Monoclinic Bi4SSeTe4 from first principles

The starting structure is that of Bi2Te2S (R-3m), with half of the S replaced by Se in one ordered arrangement.

PBE+D3(BJ): plane-wave DFT (VASP), gave the structure
MACE-MPA-0+D3(BJ): machine-learned potential, relaxed for itself

Computing times, on virtual CPUs of a shared server
Method | k-points | One run
PBE+D3(BJ) (VASP) | 6×4×6 | 2.7 min on 4 CPUs
MACE-MPA-0+D3(BJ) | n/a | under 1 s on 1 CPU
One run is the wall time to compute the 10-atom cell from scratch, at fixed geometry with those k-points, plus any analysis of its bands, orbitals and charges, which differs between methods.

Spin-orbit coupling is left out of the properties listed below, though the crystal holds Bi and Te. The formation energy's elemental references include the S8 molecule.

The crystal is monoclinic, C2/m (No. 12), with a = 19.896 Å, b = 4.272 Å, c = 7.398 Å, β = 97.1°. Its sites are S 2d (0, 1/2, 1/2); Se 2a (0, 0, 0); Te 4i (0.1821, 0, 0.395), 4i (0.3215, 0, 0.108); Bi 4i (0.5909, 0, 0.202), 4i (0.0888, 0, 0.692).

Property | Method and value
Band gap (eV) | PBE+D3(BJ) gives 0.08
Formation energy (eV/atom) | PBE+D3(BJ) gives −0.315, MACE-MPA-0+D3(BJ) gives −0.340
Volume per atom (Å³) | PBE+D3(BJ) gives 31.19, MACE-MPA-0+D3(BJ) gives 31.50
Bulk modulus (GPa) | MACE-MPA-0+D3(BJ) gives 36

The PBE+D3(BJ) gap is so narrow that the bands may be crossed or inverted.

At 0 K, MACE-MPA-0+D3(BJ) finds no imaginary vibration in a supercell of 80 atoms.